Relaxed structures: Hf4Pt4AlInSb2

In Hf4Pt4AlInSb2, every Al atom was replaced by Ga or Tl. Each began in the structure of Hf4Pt4AlInSb2, and the atoms and the lattice relaxed within its symmetry.

Hf4Pt4AlInSb2 (I-4), relaxed in HSE06 (VASP):
{"group": "I-4", "cell": {"a": 6.274, "c": 12.591}, "sites": [["Al", "2c", 0, 0.5, 0.25], ["Hf", "4e", 0, 0, 0.2452], ["Hf", "4f", 0, 0.5, 0.0057], ["In", "2a", 0, 0, 0], ["Pt", "8g", 0.2419, 0.2514, 0.3717], ["Sb", "2b", 0, 0, 0.5], ["Sb", "2d", 0, 0.5, 0.75]]}

Hf4Pt4AlInSb2 (I-4), relaxed in r2SCAN+rVV10 (VASP):
{"group": "I-4", "cell": {"a": 6.281, "c": 12.592}, "sites": [["Al", "2c", 0, 0.5, 0.25], ["Hf", "4e", 0, 0, 0.2453], ["Hf", "4f", 0, 0.5, 0.0052], ["In", "2a", 0, 0, 0], ["Pt", "8g", 0.2412, 0.2533, 0.3715], ["Sb", "2b", 0, 0, 0.5], ["Sb", "2d", 0, 0.5, 0.75]]}

Hf4Pt4AlInSb2 (I-4), relaxed in OFR2 (VASP):
{"group": "I-4", "cell": {"a": 6.264, "c": 12.559}, "sites": [["Al", "2c", 0, 0.5, 0.25], ["Hf", "4e", 0, 0, 0.2454], ["Hf", "4f", 0, 0.5, 0.0051], ["In", "2a", 0, 0, 0], ["Pt", "8g", 0.2414, 0.2537, 0.3716], ["Sb", "2b", 0, 0, 0.5], ["Sb", "2d", 0, 0.5, 0.75]]}

Hf4Pt4InGaSb2 (I-4), relaxed in PBEsol (VASP):
{"group": "I-4", "cell": {"a": 6.26, "c": 12.529}, "sites": [["Ga", "2c", 0, 0.5, 0.25], ["Hf", "4e", 0, 0, 0.2455], ["Hf", "4f", 0, 0.5, 0.0059], ["In", "2a", 0, 0, 0], ["Pt", "8g", 0.2445, 0.2501, 0.3726], ["Sb", "2b", 0, 0, 0.5], ["Sb", "2d", 0, 0.5, 0.75]]}

Hf4Pt4InGaSb2 (I-4), relaxed in r2SCAN (VASP):
{"group": "I-4", "cell": {"a": 6.292, "c": 12.599}, "sites": [["Ga", "2c", 0, 0.5, 0.25], ["Hf", "4e", 0, 0, 0.2453], ["Hf", "4f", 0, 0.5, 0.0064], ["In", "2a", 0, 0, 0], ["Pt", "8g", 0.2445, 0.2501, 0.3726], ["Sb", "2b", 0, 0, 0.5], ["Sb", "2d", 0, 0.5, 0.75]]}

Hf4Pt4TlInSb2 (I-4), relaxed in PBEsol (VASP):
{"group": "I-4", "cell": {"a": 6.31, "c": 12.657}, "sites": [["Hf", "4e", 0, 0, 0.2451], ["Hf", "4f", 0, 0.5, 0.0054], ["In", "2a", 0, 0, 0], ["Pt", "8g", 0.2405, 0.7463, 0.6236], ["Sb", "2b", 0, 0, 0.5], ["Sb", "2d", 0, 0.5, 0.75], ["Tl", "2c", 0, 0.5, 0.25]]}

Hf4Pt4TlInSb2 (I-4), relaxed in r2SCAN+rVV10 (VASP):
{"group": "I-4", "cell": {"a": 6.33, "c": 12.7}, "sites": [["Hf", "4e", 0, 0, 0.245], ["Hf", "4f", 0, 0.5, 0.0056], ["In", "2a", 0, 0, 0], ["Pt", "8g", 0.2403, 0.7461, 0.6236], ["Sb", "2b", 0, 0, 0.5], ["Sb", "2d", 0, 0.5, 0.75], ["Tl", "2c", 0, 0.5, 0.25]]}

Hf4Pt4TlInSb2 (I-4), relaxed in OFR2 (VASP):
{"group": "I-4", "cell": {"a": 6.312, "c": 12.666}, "sites": [["Hf", "4e", 0, 0, 0.245], ["Hf", "4f", 0, 0.5, 0.0055], ["In", "2a", 0, 0, 0], ["Pt", "8g", 0.241, 0.7462, 0.6236], ["Sb", "2b", 0, 0, 0.5], ["Sb", "2d", 0, 0.5, 0.75], ["Tl", "2c", 0, 0.5, 0.25]]}
